Relaxed structures: In6Sb5N

Biaxial strain was applied to In6Sb5N in the (0001) plane. Positive strain is tensile. Indices refer to the conventional cell of the ordered crystal (P31m). The atoms and the rest of the lattice relaxed, so that the only stress is the imposed one.

In6Sb5N (P31m), -1.2% biaxial strain in the (0001) plane, relaxed in r2SCAN (VASP):
{"group": "P31m", "cell": {"a": 7.583, "c": 7.316}, "sites": [["In", "1a", 0, 0, 0.4152], ["In", "2b", "1/3", "2/3", 0.5106], ["In", "3c", 0, 0.2749, 0.0139], ["N", "1a", 0, 0, 0.116], ["Sb", "2b", "1/3", "2/3", 0.1246], ["Sb", "3c", 0, 0.3084, 0.6256]]}

In6Sb5N (P31m), -1.2% biaxial strain in the (0001) plane, relaxed in PBEsol (VASP):
{"group": "P31m", "cell": {"a": 7.537, "c": 7.282}, "sites": [["In", "1a", 0, 0, 0.4133], ["In", "2b", "1/3", "2/3", 0.5105], ["In", "3c", 0, 0.275, 0.0145], ["N", "1a", 0, 0, 0.1153], ["Sb", "2b", "1/3", "2/3", 0.124], ["Sb", "3c", 0, 0.3069, 0.6263]]}

In6Sb5N (P31m), -2.4% biaxial strain in the (0001) plane, relaxed in r2SCAN (VASP):
{"group": "P31m", "cell": {"a": 7.491, "c": 7.364}, "sites": [["In", "1a", 0, 0, 0.4126], ["In", "2b", "1/3", "2/3", 0.5096], ["In", "3c", 0, 0.2757, 0.0124], ["N", "1a", 0, 0, 0.1162], ["Sb", "2b", "1/3", "2/3", 0.1266], ["Sb", "3c", 0, 0.3069, 0.6272]]}

In6Sb5N (P31m), -2.4% biaxial strain in the (0001) plane, relaxed in PBEsol (VASP):
{"group": "P31m", "cell": {"a": 7.445, "c": 7.337}, "sites": [["In", "1a", 0, 0, 0.41], ["In", "2b", "1/3", "2/3", 0.5096], ["In", "3c", 0, 0.2759, 0.0128], ["N", "1a", 0, 0, 0.1153], ["Sb", "2b", "1/3", "2/3", 0.1265], ["Sb", "3c", 0, 0.305, 0.628]]}

In6Sb5N (P31m), -3.6% biaxial strain in the (0001) plane, relaxed in r2SCAN (VASP):
{"group": "P31m", "cell": {"a": 7.399, "c": 7.416}, "sites": [["In", "1a", 0, 0, 0.4099], ["In", "2b", "1/3", "2/3", 0.5084], ["In", "3c", 0, 0.2764, 0.0108], ["N", "1a", 0, 0, 0.1165], ["Sb", "2b", "1/3", "2/3", 0.1287], ["Sb", "3c", 0, 0.3054, 0.6289]]}

In6Sb5N (P31m), -3.6% biaxial strain in the (0001) plane, relaxed in PBEsol (VASP):
{"group": "P31m", "cell": {"a": 7.353, "c": 7.401}, "sites": [["In", "1a", 0, 0, 0.4062], ["In", "2b", "1/3", "2/3", 0.5085], ["In", "3c", 0, 0.2769, 0.0111], ["N", "1a", 0, 0, 0.1151], ["Sb", "2b", "1/3", "2/3", 0.1293], ["Sb", "3c", 0, 0.3025, 0.6299]]}

In6Sb5N (P31m), -3.6% biaxial strain in the (0001) plane, other dimensions held, relaxed in r2SCAN (VASP):
{"group": "P31m", "cell": {"a": 7.399, "c": 7.271}, "sites": [["In", "1a", 0, 0, 0.4117], ["In", "2b", "1/3", "2/3", 0.5097], ["In", "3c", 0, 0.2764, 0.0122], ["N", "1a", 0, 0, 0.1155], ["Sb", "2b", "1/3", "2/3", 0.1264], ["Sb", "3c", 0, 0.3063, 0.628]]}

In6Sb5N (P31m), -3.6% biaxial strain in the (0001) plane, other dimensions held, relaxed in PBEsol (VASP):
{"group": "P31m", "cell": {"a": 7.353, "c": 7.23}, "sites": [["In", "1a", 0, 0, 0.4093], ["In", "2b", "1/3", "2/3", 0.5098], ["In", "3c", 0, 0.2766, 0.0128], ["N", "1a", 0, 0, 0.1143], ["Sb", "2b", "1/3", "2/3", 0.126], ["Sb", "3c", 0, 0.3044, 0.6288]]}
